Orthorhombic SrCaPt2Cd from first principles

The starting structure is that of Sr2Pt2Cd (Immm), with half of the Sr replaced by Ca in one ordered arrangement.

PBEsol: plane-wave DFT (GPAW), gave the structure
SevenNet-0: machine-learned potential, relaxed for itself

Computing times, on virtual CPUs of a shared server
Method | k-points | One run
PBEsol (GPAW) | 11×11×11 | 2.4 min on 8 CPUs
SevenNet-0 | n/a | under 1 s on 1 CPU
One run is the wall time to compute the 5-atom cell from scratch, at fixed geometry with those k-points, plus any analysis of its bands, orbitals and charges, which differs between methods.

The density of states is a broadened average over interpolated bands, and can be 20% or more from the value at the Fermi level itself.

The crystal is orthorhombic (Imm2). Its primitive cell in extended XYZ format, in Å:
5
Lattice="-2.2344 2.9178 4.4178 2.2344 -2.9178 4.4178 2.2344 2.9178 -4.4178" pbc="T T T"
Ca 2.234 0 2.646
Sr 0 2.918 1.774
Cd 0 0 0.023
Pt 0 1.332 4.405
Pt 2.234 1.585 -0.012

Property | Method and value
Formation energy (eV/atom) | PBEsol gives −0.722, SevenNet-0 gives −0.782
Volume per atom (Å³) | PBEsol gives 23.04, SevenNet-0 gives 24.27
Bulk modulus (GPa) | SevenNet-0 gives 69
Density of states at E_F (states/eV per atom) | PBEsol gives 0.43

It has no band gap in PBEsol.

At 0 K, SevenNet-0 finds no imaginary vibration in a supercell of 40 atoms.